Relaxed structures: RuNi2Al3

Films of RuNi2Al3 with (100) faces were cut to different thicknesses. Each has the bulk's composition, and bare surfaces. Indices refer to the conventional cell of the ordered crystal (Cmmm). On the cubic axes of the simpler crystal in which Ni and Ru aren't told apart, (100) is of the type {110}. The in-plane lattice was held at the bulk's, and all atoms relaxed.

RuNi2Al3 (Cmmm), relaxed in PBEsol (VASP):
{"group": "Cmmm", "cell": {"a": 4.039, "b": 12.148, "c": 2.998}, "sites": [["Al", "2c", 0, 0.5, 0.5], ["Al", "4j", 0, 0.1683, 0.5], ["Ni", "4i", 0, 0.3297, 0], ["Ru", "2a", 0, 0, 0]]}

The (100) surface of RuNi2Al3 (Cmmm), 4.0 Å film, relaxed in r2SCAN (VASP):
12
Lattice="12.1492 0 0 0 3.003 0 0 0 15.0198" pbc="T T F"
Ru 6.075 0 6.435
Al 3.989 1.502 6.408
Al 8.161 1.502 6.408
Ni 2.017 0 6.644
Ni 10.132 0 6.644
Al 0 1.502 6.595
Ni 4.057 0 8.375
Ni 8.092 0 8.375
Al 6.075 1.502 8.424
Ru 0 0 8.584
Al 2.086 1.502 8.612
Al 10.063 1.502 8.612

The (100) surface of RuNi2Al3 (Cmmm), 4.0 Å film, relaxed in PBEsol (VASP):
12
Lattice="12.1482 0 0 0 2.9977 0 0 0 15.0198" pbc="T T F"
Al 3.989 1.499 6.386
Al 8.159 1.499 6.386
Ru 6.074 0 6.493
Al 0 1.499 6.527
Ni 2.022 0 6.658
Ni 10.126 0 6.658
Ni 4.052 0 8.362
Ni 8.096 0 8.362
Ru 0 0 8.526
Al 6.074 1.499 8.493
Al 2.085 1.499 8.634
Al 10.063 1.499 8.634

The (100) surface of RuNi2Al3 (Cmmm), 6.1 Å film, relaxed in r2SCAN (VASP):
18
Lattice="12.1492 0 0 0 3.003 0 0 0 17.0395" pbc="T T F"
Al 4.032 1.502 6.425
Al 8.117 1.502 6.425
Ru 6.075 0 6.529
Al 0 1.502 6.459
Ni 2.071 0 6.625
Ni 10.079 0 6.625
Ru 0 0 8.52
Ni 4.035 0 8.52
Ni 8.114 0 8.52
Al 2.058 1.502 8.52
Al 6.075 1.502 8.52
Al 10.091 1.502 8.52
Ni 2.071 0 10.415
Ni 10.079 0 10.415
Ru 6.075 0 10.511
Al 0 1.502 10.581
Al 4.032 1.502 10.615
Al 8.117 1.502 10.615

The (100) surface of RuNi2Al3 (Cmmm), 6.1 Å film, relaxed in PBEsol (VASP):
18
Lattice="12.1482 0 0 0 2.9977 0 0 0 17.0395" pbc="T T F"
Al 4.032 1.499 6.404
Al 8.116 1.499 6.404
Ru 6.074 0 6.535
Al 0 1.499 6.455
Ni 2.067 0 6.628
Ni 10.081 0 6.628
Ru 0 0 8.52
Ni 4.032 0 8.52
Ni 8.116 0 8.52
Al 2.06 1.499 8.52
Al 6.074 1.499 8.52
Al 10.088 1.499 8.52
Ni 2.067 0 10.412
Ni 10.081 0 10.412
Ru 6.074 0 10.505
Al 0 1.499 10.584
Al 4.032 1.499 10.636
Al 8.116 1.499 10.636

The (100) surface of RuNi2Al3 (Cmmm), 8.1 Å film, relaxed in r2SCAN (VASP):
24
Lattice="12.1492 0 0 0 3.003 0 0 0 19.0593" pbc="T T F"
Al 4.025 1.502 6.402
Al 8.124 1.502 6.402
Ru 6.075 0 6.534
Al 0 1.502 6.462
Ni 2.061 0 6.615
Ni 10.088 0 6.615
Ni 4.004 0 8.542
Ni 8.145 0 8.542
Al 2.038 1.502 8.514
Al 6.075 1.502 8.48
Al 10.111 1.502 8.514
Ru 0 0 8.553
Ni 2.07 0 10.517
Ru 6.075 0 10.506
Ni 10.079 0 10.517
Al 4.036 1.502 10.545
Al 8.113 1.502 10.545
Al 0 1.502 10.579
Ni 4.014 0 12.444
Ni 8.136 0 12.444
Ru 0 0 12.525
Al 6.075 1.502 12.597
Al 2.05 1.502 12.657
Al 10.099 1.502 12.657

The (100) surface of RuNi2Al3 (Cmmm), 8.1 Å film, relaxed in PBEsol (VASP):
24
Lattice="12.1482 0 0 0 2.9977 0 0 0 19.0593" pbc="T T F"
Al 4.026 1.499 6.377
Al 8.122 1.499 6.377
Ru 6.074 0 6.537
Al 0 1.499 6.462
Ni 2.061 0 6.625
Ni 10.087 0 6.625
Ni 4.005 0 8.534
Ni 8.143 0 8.534
Al 2.04 1.499 8.523
Al 6.074 1.499 8.48
Al 10.108 1.499 8.523
Ru 0 0 8.554
Ni 2.069 0 10.525
Ru 6.074 0 10.505
Ni 10.079 0 10.525
Al 4.034 1.499 10.537
Al 8.114 1.499 10.537
Al 0 1.499 10.579
Ni 4.013 0 12.435
Ni 8.135 0 12.435
Ru 0 0 12.523
Al 6.074 1.499 12.598
Al 2.048 1.499 12.683
Al 10.1 1.499 12.683
